Relaxed structures: V5S8

Biaxial strain was applied to V5S8 in the (100) plane. Positive strain is tensile. The atoms and the rest of the lattice relaxed, so that the only stress is the imposed one.

V5S8 (C2/m), spin-polarized, relaxed in r2SCAN (VASP):
{"group": "C2/m", "cell": {"a": 11.269, "b": 6.927, "c": 8.006, "beta": 133.25}, "sites": [["S", "4i", 0.0087, 0, 0.3146], ["S", "4i", 0.0616, 0.5, 0.3458], ["S", "8j", 0.2111, 0.2439, 0.1673], ["V", "2a", 0, 0, 0], ["V", "4h", 0, 0.2812, 0.5], ["V", "4i", 0.2148, 0.5, 0.9589]]}

V5S8 (C2/m), spin-polarized, relaxed in PBEsol (GPAW):
{"group": "C2/m", "cell": {"a": 11.135, "b": 6.528, "c": 7.754, "beta": 134.01}, "sites": [["S", "4i", 0.0174, 0, 0.711], ["S", "4i", 0.0612, 0.5, 0.7901], ["S", "8j", 0.2094, 0.2514, 0.2435], ["V", "2a", 0, 0, 0], ["V", "4h", 0, 0.2947, 0.5], ["V", "4i", 0.2232, 0.5, 0.4893]]}

V5S8 (C2/m), +0.5% biaxial strain in the (100) plane, spin-polarized, relaxed in r2SCAN (VASP):
{"group": "C2/m", "cell": {"a": 11.285, "b": 6.962, "c": 8.044, "beta": 133.48}, "sites": [["S", "4i", 0.009, 0, 0.3152], ["S", "4i", 0.0619, 0.5, 0.3475], ["S", "8j", 0.2108, 0.2436, 0.1658], ["V", "2a", 0, 0, 0], ["V", "4h", 0, 0.2813, 0.5], ["V", "4i", 0.2151, 0.5, 0.9589]]}

V5S8 (C2/m), +0.5% biaxial strain in the (100) plane, spin-polarized, relaxed in PBEsol (GPAW):
{"group": "C2/m", "cell": {"a": 11.152, "b": 6.561, "c": 7.793, "beta": 134.26}, "sites": [["S", "4i", 0.0176, 0, 0.7111], ["S", "4i", 0.0621, 0.5, 0.7895], ["S", "8j", 0.2091, 0.2514, 0.2445], ["V", "2a", 0, 0, 0], ["V", "4h", 0, 0.2949, 0.5], ["V", "4i", 0.223, 0.5, 0.4898]]}

V5S8 (C2/m), +1% biaxial strain in the (100) plane, spin-polarized, relaxed in r2SCAN (VASP):
{"group": "C2/m", "cell": {"a": 11.303, "b": 6.996, "c": 8.084, "beta": 133.72}, "sites": [["S", "4i", 0.0094, 0, 0.3159], ["S", "4i", 0.0623, 0.5, 0.3493], ["S", "8j", 0.2104, 0.2434, 0.1643], ["V", "2a", 0, 0, 0], ["V", "4h", 0, 0.2813, 0.5], ["V", "4i", 0.2154, 0.5, 0.959]]}

V5S8 (C2/m), +1% biaxial strain in the (100) plane, spin-polarized, relaxed in PBEsol (GPAW):
{"group": "C2/m", "cell": {"a": 11.168, "b": 6.594, "c": 7.831, "beta": 134.5}, "sites": [["S", "4i", 0.0178, 0, 0.7112], ["S", "4i", 0.0631, 0.5, 0.7889], ["S", "8j", 0.2087, 0.2514, 0.2456], ["V", "2a", 0, 0, 0], ["V", "4h", 0, 0.2951, 0.5], ["V", "4i", 0.2229, 0.5, 0.4904]]}

V5S8 (C2/m), +1.5% biaxial strain in the (100) plane, spin-polarized, relaxed in r2SCAN (VASP):
{"group": "C2/m", "cell": {"a": 11.321, "b": 7.031, "c": 8.124, "beta": 133.96}, "sites": [["S", "4i", 0.0098, 0, 0.3166], ["S", "4i", 0.0626, 0.5, 0.351], ["S", "8j", 0.2101, 0.2432, 0.1627], ["V", "2a", 0, 0, 0], ["V", "4h", 0, 0.2814, 0.5], ["V", "4i", 0.2159, 0.5, 0.9591]]}

V5S8 (C2/m), +1.5% biaxial strain in the (100) plane, spin-polarized, relaxed in PBEsol (GPAW):
{"group": "C2/m", "cell": {"a": 11.183, "b": 6.627, "c": 7.87, "beta": 134.73}, "sites": [["S", "4i", 0.018, 0, 0.3246], ["S", "4i", 0.064, 0.5, 0.3397], ["S", "8j", 0.2084, 0.2514, 0.1702], ["V", "2a", 0, 0, 0], ["V", "4h", 0, 0.2954, 0.5], ["V", "4i", 0.2228, 0.5, 0.9546]]}

V5S8 (C2/m), +1.5% biaxial strain in the (100) plane, other dimensions held, spin-polarized, relaxed in r2SCAN (VASP):
{"group": "C2/m", "cell": {"a": 11.349, "b": 7.031, "c": 8.124, "beta": 133.66}, "sites": [["S", "4i", 0.0081, 0, 0.3148], ["S", "4i", 0.0611, 0.5, 0.3489], ["S", "8j", 0.2108, 0.2425, 0.1639], ["V", "2a", 0, 0, 0], ["V", "4h", 0, 0.2813, 0.5], ["V", "4i", 0.2155, 0.5, 0.959]]}

V5S8 (C2/m), +1.5% biaxial strain in the (100) plane, other dimensions held, spin-polarized, relaxed in PBEsol (GPAW):
{"group": "C2/m", "cell": {"a": 11.216, "b": 6.627, "c": 7.87, "beta": 134.44}, "sites": [["S", "4i", 0.0163, 0, 0.7096], ["S", "4i", 0.0619, 0.5, 0.7866], ["S", "8j", 0.2093, 0.2506, 0.247], ["V", "2a", 0, 0, 0], ["V", "4h", 0, 0.2955, 0.5], ["V", "4i", 0.2228, 0.5, 0.4909]]}
